Relaxed structures: GeSi3

In GeSi3, one Si atom in 27 (site 8 of 9) was replaced by P or Sb. All runs used one cell of 36 atoms, in which the atoms and the lattice relaxed.

GeSi3 (P3m1), relaxed in PBEsol (VASP):
{"group": "P3m1", "cell": {"a": 3.861, "c": 19.155}, "sites": [["Ge", "1b", "1/3", "2/3", 0.8534], ["Ge", "1c", "2/3", "1/3", 0.1455], ["Ge", "1c", "2/3", "1/3", 0.3555], ["Si", "1b", "1/3", "2/3", 0.189], ["Si", "1b", "1/3", "2/3", 0.3121], ["Si", "1b", "1/3", "2/3", 0.522], ["Si", "1b", "1/3", "2/3", 0.6456], ["Si", "1b", "1/3", "2/3", 0.9793], ["Si", "1c", "2/3", "1/3", 0.0196], ["Si", "1c", "2/3", "1/3", 0.4813], ["Si", "1c", "2/3", "1/3", 0.6866], ["Si", "1c", "2/3", "1/3", 0.81]]}

P substituting for Si (site 8 of 9) in GeSi3 (P3m1), 1 in 27, spin-polarized, relaxed in PBEsol (VASP):
{"group": "P31m", "cell": {"a": 6.698, "c": 19.058}, "sites": [["Ge", "1a", 0, 0, 0.6449], ["Ge", "1a", 0, 0, 0.8537], ["Ge", "2b", "1/3", "2/3", 0.6438], ["Ge", "2b", "1/3", "2/3", 0.8553], ["Ge", "3c", 0, 0.665, 0.1472], ["P", "1a", 0, 0, 0.1901], ["Si", "1a", 0, 0, 0.3123], ["Si", "1a", 0, 0, 0.5185], ["Si", "1a", 0, 0, 0.9802], ["Si", "2b", "1/3", "2/3", 0.1918], ["Si", "2b", "1/3", "2/3", 0.3142], ["Si", "2b", "1/3", "2/3", 0.5172], ["Si", "2b", "1/3", "2/3", 0.982], ["Si", "3c", 0, 0.6656, 0.8114], ["Si", "3c", 0, 0.6659, 0.6876], ["Si", "3c", 0, 0.6673, 0.3529], ["Si", "3c", 0, 0.6683, 0.4772], ["Si", "3c", 0, 0.6684, 0.0209]]}

Sb substituting for Si (site 8 of 9) in GeSi3 (P3m1), 1 in 27, relaxed in PBEsol (VASP):
{"group": "P31m", "cell": {"a": 6.729, "c": 19.226}, "sites": [["Ge", "1a", 0, 0, 0.1453], ["Ge", "1a", 0, 0, 0.3563], ["Ge", "2b", "1/3", "2/3", 0.1481], ["Ge", "2b", "1/3", "2/3", 0.3547], ["Ge", "3c", 0, 0.3633, 0.8579], ["Sb", "1a", 0, 0, 0.8093], ["Si", "1a", 0, 0, 0.019], ["Si", "1a", 0, 0, 0.4822], ["Si", "1a", 0, 0, 0.6746], ["Si", "2b", "1/3", "2/3", 0.0229], ["Si", "2b", "1/3", "2/3", 0.4803], ["Si", "2b", "1/3", "2/3", 0.6843], ["Si", "2b", "1/3", "2/3", 0.8073], ["Si", "3c", 0, 0.3319, 0.1898], ["Si", "3c", 0, 0.332, 0.3126], ["Si", "3c", 0, 0.3352, 0.5199], ["Si", "3c", 0, 0.3368, 0.9829], ["Si", "3c", 0, 0.3382, 0.6429]]}
